Relaxed structures: VRuCoSi3

One point defect at a time was put into VRuCoSi3: V interstitial; H interstitial. The perfect cell has 24 atoms. Its lattice was held, and the atoms relaxed.

A neutral V interstitial in VRuCoSi3 (R3m), 24-atom cell, relaxed in r2SCAN:
25
Lattice="-3.8255 -6.626 0 -7.651 0 0 0 -4.4173 -6.6101" pbc="T T T"
Co -3.847 -4.43 -6.545
Si -3.894 -8.874 -5.849
Si -7.77 -8.843 -5.751
Si -1.98 -5.62 -5.751
Si -5.781 -5.546 -5.822
Si -9.716 -7.818 -4.451
Si -5.756 -7.771 -4.392
Si -7.695 -4.412 -4.392
Si -3.883 -4.45 -4.237
Ru -7.756 -8.676 -3.364
Ru -9.479 -5.692 -3.364
Ru -5.877 -5.602 -3.384
Ru -0.104 -2.268 -3.338
V -3.816 -6.645 -2.556
V -5.75 -3.295 -2.556
V -2.069 -3.403 -2.516
V -6.004 -7.656 -1.66
V -7.719 -4.684 -1.66
Si -7.69 -2.231 -0.86
Si -9.716 -5.664 -0.79
Si -5.626 -5.457 -0.806
Si -4.025 -2.269 -0.79
Co -2.01 -3.369 -0.134
Co -5.848 -3.346 -0.067
Co -0.083 -0.078 -0.067

A neutral V interstitial in VRuCoSi3 (R3m), 24-atom cell, relaxed in PBEsol:
25
Lattice="-3.8206 -6.6174 0 -7.6412 0 0 0 -4.4116 -6.5748" pbc="T T T"
Co -3.842 -4.424 -6.515
Si -3.888 -8.862 -5.818
Si -5.772 -5.538 -5.793
Si -7.763 -8.834 -5.725
Si -1.981 -5.614 -5.725
Si -9.71 -7.812 -4.416
Si -5.747 -7.763 -4.358
Si -7.686 -4.404 -4.358
Si -3.874 -4.443 -4.205
Ru -5.867 -5.593 -3.366
Ru -7.747 -8.655 -3.344
Ru -9.459 -5.69 -3.344
Ru -0.104 -2.266 -3.317
V -3.813 -6.636 -2.544
V -2.071 -3.401 -2.503
V -5.743 -3.293 -2.544
V -5.994 -7.644 -1.651
V -7.707 -4.678 -1.651
Si -7.682 -2.229 -0.857
Si -9.706 -5.659 -0.795
Si -5.607 -5.443 -0.814
Si -4.023 -2.267 -0.795
Co -2.011 -3.367 -0.138
Co -5.843 -3.341 -0.063
Co -0.084 -0.081 -0.063

A neutral H interstitial in VRuCoSi3 (R3m), 24-atom cell, relaxed in r2SCAN:
25
Lattice="-3.8255 -6.626 0 -7.651 0 0 0 -4.4173 -6.6101" pbc="T T T"
Co -9.496 -7.858 -6.605
Co -5.768 -7.752 -6.576
Co -3.898 -4.513 -6.576
Co -0.113 -4.441 -6.608
Si -3.848 -8.871 -5.782
Si -1.968 -5.617 -5.782
Si -7.611 -8.946 -5.675
Si -5.829 -5.558 -5.732
Si -7.772 -4.436 -4.363
Si -9.522 -7.843 -4.346
Si -5.763 -7.741 -4.313
Si -3.905 -4.523 -4.313
Ru -9.634 -5.65 -3.283
Ru -7.651 -2.216 -3.283
Ru -5.896 -5.519 -3.239
Ru -3.785 -2.32 -3.215
V -1.862 -3.431 -2.459
V -7.731 -6.756 -2.361
V -3.993 -6.617 -2.404
V -5.742 -3.312 -2.361
H -8.557 -3.983 -1.013
Si -9.655 -5.692 -0.773
Si -7.626 -2.177 -0.773
Si -5.849 -5.546 -0.746
Si -3.807 -2.308 -0.732

A neutral H interstitial in VRuCoSi3 (R3m), 24-atom cell, relaxed in PBEsol:
25
Lattice="-3.8206 -6.6174 0 -7.6412 0 0 0 -4.4116 -6.5748" pbc="T T T"
Co -0.122 -4.429 -6.571
Co -5.76 -7.736 -6.536
Co -3.898 -4.511 -6.536
Si -3.84 -8.855 -5.761
Si -1.969 -5.614 -5.761
Si -7.595 -8.938 -5.651
Si -5.83 -5.546 -5.705
Si -9.495 -7.841 -4.314
Si -5.756 -7.724 -4.266
Si -3.907 -4.521 -4.266
Si -7.778 -4.421 -4.321
Ru -9.628 -5.655 -3.273
Ru -7.634 -2.202 -3.273
Ru -5.904 -5.503 -3.224
Ru -3.772 -2.322 -3.198
V -3.999 -6.603 -2.389
V -1.852 -3.431 -2.45
V -7.725 -6.749 -2.346
V -5.735 -3.303 -2.346
H -8.507 -4 -1.018
Si -9.648 -5.686 -0.778
Si -7.617 -2.168 -0.778
Si -5.85 -5.534 -0.745
Si -3.797 -2.308 -0.731
Co -9.474 -3.442 -0.003
